Relaxed structures: Hf2TaC3

Films of Hf2TaC3 with (10-10) faces were cut to different thicknesses. Each has the bulk's composition, and bare surfaces. Indices refer to the conventional cell of the ordered crystal (P-3m1). On the cubic axes of the simpler crystal in which Hf and Ta aren't told apart, (10-10) is of the type {211}. The in-plane lattice was held at the bulk's, and all atoms relaxed.

The (10-10) surface of Hf2TaC3 (P-3m1), 5.6 Å film, relaxed in PBEsol (VASP):
12
Lattice="3.212 0 0 0 7.8858 0 0 0 17.6362" pbc="T T F"
C 0 1.076 6.67
Hf 0 5.333 6.717
C 1.606 4.126 7.392
Ta 1.606 0.1 7.46
Hf 0 2.605 8.183
C 0 6.564 8.457
C 1.606 1.322 9.18
Hf 1.606 5.281 9.453
C 0 3.76 10.244
Ta 0 7.786 10.176
Hf 1.606 2.553 10.919
C 1.606 6.81 10.966

The (10-10) surface of Hf2TaC3 (P-3m1), 8.3 Å film, relaxed in PBEsol (VASP):
18
Lattice="3.212 0 0 0 7.8858 0 0 0 20.4179" pbc="T T F"
C 0 1.123 6.692
Hf 0 5.328 6.67
C 1.606 4.101 7.363
Ta 1.606 0.112 7.477
Hf 0 2.629 8.239
C 0 6.59 8.394
C 1.606 1.269 9.243
Hf 1.606 5.287 9.358
Ta 0 0 10.209
C 0 3.943 10.209
Hf 1.606 2.598 11.06
C 1.606 6.617 11.175
C 0 1.296 12.024
Hf 0 5.257 12.179
Ta 1.606 7.774 12.941
C 1.606 3.785 13.055
Hf 0 2.558 13.748
C 0 6.763 13.725

The (10-10) surface of Hf2TaC3 (P-3m1), 11.1 Å film, relaxed in PBEsol (VASP):
24
Lattice="3.212 0 0 0 7.8858 0 0 0 23.1996" pbc="T T F"
C 0 1.136 6.699
Hf 0 5.333 6.664
C 1.606 4.106 7.361
Ta 1.606 0.122 7.473
Hf 0 2.634 8.25
C 0 6.598 8.395
C 1.606 1.277 9.252
Hf 1.606 5.296 9.337
Ta 0 0.004 10.219
C 0 3.939 10.209
Hf 1.606 2.615 11.093
C 1.606 6.632 11.146
C 0 1.254 12.054
Hf 0 5.271 12.107
C 1.606 3.947 12.991
Ta 1.606 7.882 12.981
Hf 0 2.59 13.863
C 0 6.609 13.948
C 1.606 1.288 14.805
Hf 1.606 5.252 14.949
Ta 0 7.764 15.726
C 0 3.78 15.839
Hf 1.606 2.553 16.536
C 1.606 6.75 16.501
